Relaxed structures: GeSi2O6

Films of GeSi2O6 were cut with (001), (010) or (110) faces. Each has the bulk's composition, and bare surfaces. Indices refer to the conventional cell of the ordered crystal (C2/c). The in-plane lattice was held at the bulk's, and all atoms relaxed.

GeSi2O6 (C2/c), relaxed in r2SCAN:
{"group": "C2/c", "cell": {"a": 10.503, "b": 11.028, "c": 5.12, "beta": 118.5}, "sites": [["Ge", "4e", 0, 0.2366, 0.75], ["O", "8f", 0.1049, 0.1464, 0.0565], ["O", "8f", 0.1091, 0.3242, 0.655], ["O", "8f", 0.2267, 0.4708, 0.1142], ["Si", "8f", 0.2399, 0.4194, 0.8326]]}

GeSi2O6 (C2/c), relaxed in PBEsol:
{"group": "C2/c", "cell": {"a": 10.559, "b": 11.053, "c": 5.154, "beta": 118.67}, "sites": [["Ge", "4e", 0, 0.2373, 0.75], ["O", "8f", 0.1046, 0.1467, 0.0568], ["O", "8f", 0.1086, 0.3248, 0.6537], ["O", "8f", 0.2273, 0.4708, 0.1158], ["Si", "8f", 0.2402, 0.4194, 0.8346]]}

The (001) surface of GeSi2O6 (C2/c), 9.0 Å film, relaxed in r2SCAN:
36
Lattice="7.613 -0.0119 0 -0.3592 7.6046 0 0 0 21.5298" pbc="T T F"
O 6.392 6.199 5.493
O 4.745 3.036 6.86
Si 6.465 6.443 6.975
O 1.951 3.068 7.502
O 6.979 0.215 7.776
Si 3.379 2.623 7.75
Ge 5.772 3.67 8.097
O 6.34 5.296 8.132
O 3.736 1.101 8.272
O 6.89 2.633 8.881
Si 7.02 1.041 9.166
O 4.181 3.645 9.152
O 3.613 6.213 9.526
Ge 4.134 0.327 9.757
O 0.765 0.696 9.949
O 5.804 0.6 10.155
Si 3.512 4.753 10.198
O 1.962 4.4 10.481
O 3.134 0.935 11.049
Si 1.585 0.582 11.332
O 6.906 4.723 11.374
O 4.331 4.639 11.58
Ge 0.963 5.008 11.773
O 1.124 6.727 12.004
O 0.916 1.69 12.378
Si 5.69 4.282 12.364
O 5.819 2.69 12.649
O 1.361 4.234 13.258
O 6.369 0.027 13.398
Ge 6.938 1.653 13.433
Si 1.718 2.712 13.779
O 5.731 5.108 13.754
O 3.146 2.267 14.028
Si 5.885 6.484 14.555
O 0.352 2.299 14.67
O 5.959 6.729 16.036

The (001) surface of GeSi2O6 (C2/c), 9.0 Å film, relaxed in PBEsol:
36
Lattice="7.6428 -0.0001 0 -0.3488 7.6349 0 0 0 21.5298" pbc="T T F"
O 6.269 6.195 5.497
O 4.824 3.042 6.86
Si 6.44 6.444 6.979
O 2.016 3.243 7.458
Si 3.415 2.704 7.738
O 6.952 0.204 7.768
Ge 5.855 3.67 8.108
O 3.663 1.143 8.242
O 6.442 5.3 8.16
O 6.992 2.626 8.88
Si 7.011 1.019 9.173
O 4.248 3.669 9.166
O 3.653 6.259 9.436
Ge 4.094 0.353 9.717
O 0.71 0.594 9.969
O 5.76 0.655 10.155
Si 3.575 4.822 10.177
O 2.027 4.452 10.485
O 3.098 0.912 11.044
Si 1.55 0.542 11.353
O 7.008 4.71 11.375
O 4.415 4.77 11.561
Ge 1.031 5.011 11.813
O 1.123 6.74 12.094
O 0.877 1.695 12.364
Si 5.756 4.345 12.357
O 5.776 2.739 12.65
O 1.462 4.221 13.288
O 6.326 0.064 13.37
Ge 6.913 1.694 13.422
Si 1.71 2.66 13.791
O 5.815 5.161 13.762
O 3.109 2.121 14.072
Si 5.979 6.555 14.551
O 0.301 2.322 14.67
O 6.15 6.805 16.033

The (001) surface of GeSi2O6 (C2/c), 9.0 Å film, relaxed in HSE06:
36
Lattice="7.6762 -0.0144 0 -0.3646 7.6675 0 0 0 21.5298" pbc="T T F"
O 6.469 6.334 5.471
O 4.779 2.996 6.836
Si 6.522 6.473 6.962
O 1.991 3.166 7.444
Si 3.391 2.663 7.717
O 6.998 0.132 7.845
Ge 5.815 3.65 8.048
O 6.409 5.261 8.041
O 3.669 1.143 8.282
O 6.928 2.602 8.823
O 4.224 3.703 9.094
Si 7.013 1.025 9.191
O 3.683 6.283 9.486
Ge 4.103 0.338 9.737
O 0.664 0.687 10.027
O 5.755 0.67 10.153
Si 3.598 4.822 10.158
O 2.058 4.495 10.497
O 3.079 0.882 11.033
Si 1.539 0.555 11.372
O 7.058 4.693 11.376
O 4.474 4.691 11.503
Ge 1.034 5.039 11.793
O 1.089 6.762 12.044
Si 5.8 4.338 12.339
O 0.913 1.674 12.435
O 5.886 2.761 12.707
O 1.469 4.235 13.248
O 6.405 0.103 13.489
Ge 6.999 1.713 13.481
O 5.816 5.231 13.685
Si 1.746 2.714 13.813
O 3.147 2.212 14.086
Si 5.927 6.557 14.568
O 0.358 2.382 14.694
O 5.98 6.697 16.059

The (010) surface of GeSi2O6 (C2/c), 11.1 Å film, relaxed in r2SCAN:
36
Lattice="9.2293 -0.012 0 -0.0552 5.121 0 0 0 23.7685" pbc="T T F"
Ge 4.573 3.835 6.348
O 8.756 3.227 7.327
O 0.391 4.442 7.327
O 5.942 3.242 7.39
O 3.204 4.428 7.39
Si 7.333 3.382 8.223
Si 1.813 4.287 8.223
O 1.73 2.795 8.78
O 7.416 4.875 8.78
O 1.871 0.287 9.417
O 7.33 2.262 9.417
Si 7.144 0.746 9.98
Si 2.058 1.802 9.98
O 5.632 0.382 10.461
O 3.57 2.166 10.461
O 8.145 0.377 11.206
O 1.057 2.172 11.206
Ge 4.601 1.274 11.532
Ge -0.014 1.28 12.236
O 3.53 0.383 12.562
O 5.671 2.166 12.562
O 1.017 0.388 13.307
O 8.184 2.16 13.307
Si 2.529 0.752 13.789
Si 6.673 1.797 13.789
O 6.486 0.281 14.351
O 2.716 2.268 14.351
O 6.345 2.789 14.989
O 2.802 4.881 14.989
Si 2.719 3.388 15.545
Si 6.428 4.281 15.545
O 1.327 3.248 16.379
O 4.141 3.233 16.441
O 5.005 4.436 16.441
O 7.819 4.422 16.379
Ge -0.041 3.841 17.421

The (010) surface of GeSi2O6 (C2/c), 11.1 Å film, relaxed in PBEsol:
36
Lattice="9.2645 0.0001 0 -0.0487 5.1536 0 0 0 23.7685" pbc="T T F"
Ge 4.596 3.865 6.257
O 5.994 3.212 7.255
O 3.197 4.518 7.255
O 8.824 3.25 7.423
O 0.368 4.481 7.423
Si 7.32 3.4 8.197
Si 1.872 4.33 8.197
O 1.898 2.813 8.719
O 7.293 4.918 8.719
O 1.97 0.295 9.402
O 7.27 2.282 9.402
Si 7.119 0.753 9.958
Si 2.121 1.824 9.958
O 5.645 0.38 10.555
O 3.595 2.197 10.555
O 8.212 0.355 11.105
O 1.028 2.222 11.105
Ge 4.62 1.288 11.628
Ge -0.012 1.288 12.14
O 3.579 0.355 12.664
O 5.661 2.222 12.664
O 1.013 0.38 13.214
O 8.227 2.197 13.214
Si 2.487 0.753 13.81
Si 6.753 1.824 13.81
O 6.602 0.295 14.367
O 2.638 2.282 14.367
O 6.531 2.813 15.05
O 2.661 4.918 15.05
Si 2.688 3.4 15.572
Si 6.504 4.33 15.572
O 4.192 3.25 16.345
O 5 4.481 16.345
O 1.362 3.212 16.514
O 7.829 4.519 16.514
Ge -0.037 3.865 17.512

The (010) surface of GeSi2O6 (C2/c), 11.1 Å film, relaxed in HSE06:
36
Lattice="9.2479 0.0253 0 -0.0346 5.1848 0 0 0 23.7685" pbc="T T F"
Ge 4.598 3.901 6.278
O 5.991 3.3 7.292
O 3.205 4.503 7.292
O 8.816 3.313 7.363
O 0.38 4.49 7.363
Si 7.344 3.424 8.187
Si 1.852 4.379 8.187
O 1.826 2.904 8.787
O 7.371 4.898 8.787
O 1.914 0.362 9.33
O 7.317 2.255 9.33
Si 7.142 0.762 9.951
Si 2.088 1.856 9.951
O 5.652 0.435 10.51
O 3.578 2.182 10.51
O 8.189 0.424 11.145
O 1.041 2.194 11.145
Ge 4.615 1.309 11.583
Ge -0.009 1.296 12.185
O 3.565 0.411 12.624
O 5.665 2.206 12.624
O 1.029 0.423 13.259
O 8.202 2.195 13.259
Si 2.518 0.75 13.817
Si 6.712 1.868 13.817
O 6.538 0.375 14.438
O 2.693 2.243 14.438
O 6.449 2.917 14.981
O 2.747 4.886 14.981
Si 2.72 3.411 15.581
Si 6.476 4.391 15.581
O 4.192 3.3 16.405
O 5.004 4.503 16.405
O 1.367 3.287 16.476
O 7.829 4.515 16.476
Ge -0.026 3.889 17.49
